Crystal record: MgNiP (P4/nmm)

MgNiP was derived from MgCuP (P4/nmm) by replacing Cu by Ni.

VASP relaxed the cell in r2SCAN, with PBE PAW potentials (Mg, P, Ni), a 500 eV cutoff, Gaussian smearing of 0.1 eV. A copy was also relaxed with the machine-learned potential PET-OMAD-S.

Computing times, on virtual CPUs of a shared Intel Xeon server
Method | k-points | One run
r2SCAN (VASP) | 9×9×6 | 5.7 min on 1 CPU
HLE17 (VASP) | 9×9×6 | 5.5 min on 1 CPU
LAK (VASP) | 9×9×6 | 5.4 min on 1 CPU
HSE06 (VASP) | 8×8×6 | 6.8 min on 8 CPUs
PET-OMAD-S | n/a | under 1 s on 1 CPU
One run is the wall time to compute the 6-atom cell from scratch, at fixed geometry with those k-points, plus any analysis of its bands, orbitals and charges, which differs between methods. HSE06 (VASP) takes its exact exchange from every second k-point along each axis.

The properties listed below are for a state with no moment on Ni. The formation energy's elemental references include orthorhombic P. The thermal expansion is from quasi-harmonic theory to first order, for the perfect crystal. Against 74 measured crystals, r2SCAN's mean coefficient was typically 10% off, and one time in ten 30% or more. PBEsol's was no worse, at 9% and 21%. The phonons were computed in supercells, with k-meshes of their own and a smearing of 0.3 eV. The learned potential's expansion is only a rough guide: typically 10% off PBEsol's, and at times a third or more. A metal's electrons add a small part, which the learned potential leaves out. Against 8 measured crystals, r2SCAN and PBEsol were typically about a fifth too low across the c axis, and a tenth off along it. The c axis is each cell's own axis of highest symmetry.

The crystal is tetragonal (P4/nmm). Its primitive cell in fractional coordinates:
a, b, c = 3.778, 3.778, 5.858 Å; α, β, γ = 90°, 90°, 90°
Mg 0.5 0 0.3292
Mg 0 0.5 0.6708
P 0.5 0 0.7739
P 0 0.5 0.2261
Ni 0 0 0
Ni 0.5 0.5 0

At 0 K, r2SCAN finds no imaginary vibration at the zone centre.

Property | r2SCAN | PET-OMAD-S
Formation energy (eV/atom) | −0.649 | n/a
Volume per atom (Å³) | 13.93 | 13.92
Mean linear thermal expansion coefficient at 300 K (10⁻⁶/K) | 14.7 | 15.8
Thermal expansion coefficient across the c axis at 300 K (10⁻⁶/K) | 16.3 | 13.7

It has no band gap in r2SCAN, and the states at the Fermi level are mainly Ni d. It has none in HSE06 either.